Relaxed structures: RuAl2

In RuAl2, one Al atom in 18 was replaced by Pd or Bi. All runs used one cell of 27 atoms, in which the atoms and the lattice relaxed.

Pd substituting for Al in RuAl2 (I4/mmm), 1 in 18, relaxed in r2SCAN (VASP):
{"group": "I4mm", "cell": {"a": 9.254, "c": 8.718}, "sites": [["Al", "2a", 0, 0, 0.3287], ["Al", "8c", 0.1562, 0.1562, 0.8101], ["Al", "8c", 0.175, 0.175, 0.5019], ["Al", "8d", 0, 0.318, 0.0217], ["Al", "8d", 0, 0.3462, 0.332], ["Pd", "2a", 0, 0, 0.9811], ["Ru", "2a", 0, 0, 0.6342], ["Ru", "8c", 0.1693, 0.1693, 0.1921], ["Ru", "8d", 0, 0.3347, 0.6563]]}

Pd substituting for Al in RuAl2 (I4/mmm), 1 in 18, relaxed in PBEsol (GPAW):
{"group": "I4mm", "cell": {"a": 9.25, "c": 8.74}, "sites": [["Al", "2a", 0, 0, 0.3288], ["Al", "8c", 0.1557, 0.1557, 0.809], ["Al", "8c", 0.1754, 0.1754, 0.5013], ["Al", "8d", 0, 0.3165, 0.0227], ["Al", "8d", 0, 0.3471, 0.3325], ["Pd", "2a", 0, 0, 0.9828], ["Ru", "2a", 0, 0, 0.6332], ["Ru", "8c", 0.1693, 0.1693, 0.1933], ["Ru", "8d", 0, 0.3349, 0.655]]}

Bi substituting for Al in RuAl2 (I4/mmm), 1 in 18, spin-polarized, relaxed in r2SCAN (VASP):
{"group": "I4mm", "cell": {"a": 9.535, "c": 8.436}, "sites": [["Al", "2a", 0, 0, 0.3351], ["Al", "8c", 0.1664, 0.1664, 0.5098], ["Al", "8c", 0.1763, 0.1763, 0.8223], ["Al", "8d", 0, 0.3318, 0.3259], ["Al", "8d", 0, 0.3389, 0.0071], ["Bi", "2a", 0, 0, 0.9927], ["Ru", "2a", 0, 0, 0.6613], ["Ru", "8c", 0.1675, 0.1675, 0.1686], ["Ru", "8d", 0, 0.3325, 0.6691]]}

Bi substituting for Al in RuAl2 (I4/mmm), 1 in 18, spin-polarized, relaxed in PBEsol (GPAW) (doubtful):
{"group": "I4mm", "cell": {"a": 9.536, "c": 8.43}, "sites": [["Al", "2a", 0, 0, 0.3353], ["Al", "8c", 0.1666, 0.1666, 0.5094], ["Al", "8c", 0.1757, 0.1757, 0.8223], ["Al", "8d", 0, 0.3321, 0.326], ["Al", "8d", 0, 0.3383, 0.0069], ["Bi", "2a", 0, 0, 0.9939], ["Ru", "2a", 0, 0, 0.6622], ["Ru", "8c", 0.1675, 0.1675, 0.1687], ["Ru", "8d", 0, 0.3323, 0.6687]]}
